Relaxed structures: In3Ga5TeSe7

Biaxial strain was applied to In3Ga5TeSe7 in the (100) plane. Positive strain is tensile. Indices refer to the conventional cell of the ordered crystal (Cm). The atoms and the rest of the lattice relaxed, so that the only stress is the imposed one.

In3Ga5TeSe7 (Cm), +0.8% biaxial strain in the (100) plane, relaxed in PBE+D3(BJ) (GPAW):
{"group": "Cm", "cell": {"a": 33.272, "b": 3.931, "c": 6.817, "beta": 101.72}, "sites": [["Ga", "2a", 0.0805, 0.5, 0.2456], ["Ga", "2a", 0.1667, 0, 0.8289], ["Ga", "2a", 0.3386, 0.5, 0.1845], ["Ga", "2a", 0.4146, 0.5, 0.2531], ["Ga", "2a", 0.4193, 0, 0.7488], ["In", "2a", 0.0863, 0, 0.753], ["In", "2a", 0.161, 0.5, 0.33], ["In", "2a", 0.3397, 0, 0.6626], ["Se", "2a", 0.0456, 0.5, 0.8881], ["Se", "2a", 0.0462, 0, 0.3706], ["Se", "2a", 0.2005, 0.5, 0.0248], ["Se", "2a", 0.2025, 0, 0.543], ["Se", "2a", 0.299, 0.5, 0.4543], ["Se", "2a", 0.4492, 0, 0.1204], ["Se", "2a", 0.4531, 0.5, 0.6153], ["Te", "2a", 0.2971, 0, 0.9769]]}

In3Ga5TeSe7 (Cm), +1.6% biaxial strain in the (100) plane, relaxed in PBE+D3(BJ) (GPAW):
{"group": "Cm", "cell": {"a": 33.117, "b": 3.963, "c": 6.871, "beta": 101.85}, "sites": [["Ga", "2a", 0.0805, 0.5, 0.2507], ["Ga", "2a", 0.0851, 0, 0.7465], ["Ga", "2a", 0.1614, 0, 0.8152], ["Ga", "2a", 0.3334, 0.5, 0.1714], ["Ga", "2a", 0.4194, 0, 0.7546], ["In", "2a", 0.1606, 0.5, 0.3373], ["In", "2a", 0.3385, 0, 0.6699], ["In", "2a", 0.4143, 0.5, 0.2479], ["Se", "2a", 0.047, 0, 0.3844], ["Se", "2a", 0.0508, 0.5, 0.8798], ["Se", "2a", 0.2009, 0, 0.5456], ["Se", "2a", 0.2976, 0.5, 0.4566], ["Se", "2a", 0.2997, 0, 0.9766], ["Se", "2a", 0.4537, 0.5, 0.6303], ["Se", "2a", 0.4543, 0, 0.1113], ["Te", "2a", 0.2028, 0.5, 0.0219]]}

In3Ga5TeSe7 (Cm), +2.4% biaxial strain in the (100) plane, relaxed in PBE+D3(BJ) (GPAW):
{"group": "Cm", "cell": {"a": 32.952, "b": 3.994, "c": 6.925, "beta": 101.98}, "sites": [["Ga", "2a", 0.0803, 0.5, 0.2504], ["Ga", "2a", 0.0847, 0, 0.7463], ["Ga", "2a", 0.1615, 0, 0.8151], ["Ga", "2a", 0.3334, 0.5, 0.1716], ["Ga", "2a", 0.4195, 0, 0.7547], ["In", "2a", 0.161, 0.5, 0.3374], ["In", "2a", 0.338, 0, 0.6698], ["In", "2a", 0.4148, 0.5, 0.2484], ["Se", "2a", 0.047, 0, 0.3842], ["Se", "2a", 0.0508, 0.5, 0.8801], ["Se", "2a", 0.2008, 0, 0.5458], ["Se", "2a", 0.2976, 0.5, 0.4561], ["Se", "2a", 0.2999, 0, 0.9778], ["Se", "2a", 0.4536, 0.5, 0.6308], ["Se", "2a", 0.4544, 0, 0.1104], ["Te", "2a", 0.2026, 0.5, 0.021]]}

In3Ga5TeSe7 (Cm), +2.4% biaxial strain in the (100) plane, other dimensions held, relaxed in PBE+D3(BJ) (GPAW):
{"group": "Cm", "cell": {"a": 33.453, "b": 3.994, "c": 6.925, "beta": 101.85}, "sites": [["Ga", "2a", 0.0809, 0.5, 0.2509], ["Ga", "2a", 0.0853, 0, 0.7472], ["Ga", "2a", 0.1611, 0, 0.8153], ["Ga", "2a", 0.3339, 0.5, 0.1716], ["Ga", "2a", 0.4189, 0, 0.7544], ["In", "2a", 0.1604, 0.5, 0.3366], ["In", "2a", 0.3386, 0, 0.6703], ["In", "2a", 0.4142, 0.5, 0.2475], ["Se", "2a", 0.048, 0, 0.3852], ["Se", "2a", 0.0517, 0.5, 0.8808], ["Se", "2a", 0.1997, 0, 0.5449], ["Se", "2a", 0.2987, 0.5, 0.4568], ["Se", "2a", 0.3006, 0, 0.9782], ["Se", "2a", 0.4526, 0.5, 0.6297], ["Se", "2a", 0.4534, 0, 0.1099], ["Te", "2a", 0.2019, 0.5, 0.0208]]}
